Li3Ag8 (C2/m)

Li3Ag8 was derived from Pd3Au8 (C2/m) by replacing Pd by Li, then replacing Au by Ag.

Method
r2SCAN: meta-GGA DFT (VASP), gave the structure
PBEsol: plane-wave DFT (VASP), relaxed for itself
PET-OMAD-S: machine-learned potential, relaxed for itself

Computing times, on virtual CPUs of a shared Intel Xeon server
Method | k-points | One run
r2SCAN (VASP) | 9×9×3 | not given
r2SCAN (GPAW) | 9×9×3 | 5.7 min on 8 CPUs
PBEsol (VASP) | 9×9×3 | not given
OFR2 (VASP) | 9×9×3 | not given
PET-OMAD-S | n/a | under 1 s on 1 CPU
One run is the wall time to compute the 11-atom cell from scratch, at fixed geometry with those k-points, plus any analysis of its bands, orbitals and charges, which differs between methods.

The density of states is a broadened average over interpolated bands, and can be 20% or more from the value at the Fermi level itself.

Properties
Property | r2SCAN | PBEsol | PET-OMAD-S
Formation energy (eV/atom) | −0.134 | −0.142 | −0.139
Volume per atom (Å³) | 16.53 | 15.97 | 15.98
Bulk modulus (GPa) | n/a | n/a | 77
Density of states within 0.4 eV of E_F (states/eV per atom) | 0.27 | 0.27 | n/a

It has no band gap in r2SCAN, and the states at the Fermi level are mainly Ag p and Ag d.

Stability
At 0 K, PET-OMAD-S finds no imaginary vibration in a supercell of 44 atoms.

Structure
The crystal is monoclinic (C2/m). Its primitive cell in POSCAR format:
Li3Ag8
1.0
4.541 -2.0272 0.0652
4.541 2.0272 0.0652
-2.6705 0 9.8406
Li Ag
3 8
Direct
0 0 0
0.0972 0.0972 0.6382
0.9028 0.9028 0.3618
0.1786 0.1786 0.2725
0.8214 0.8214 0.7275
0.274 0.274 0.91
0.726 0.726 0.09
0.3651 0.3651 0.5444
0.6349 0.6349 0.4556
0.4532 0.4532 0.1839
0.5468 0.5468 0.8161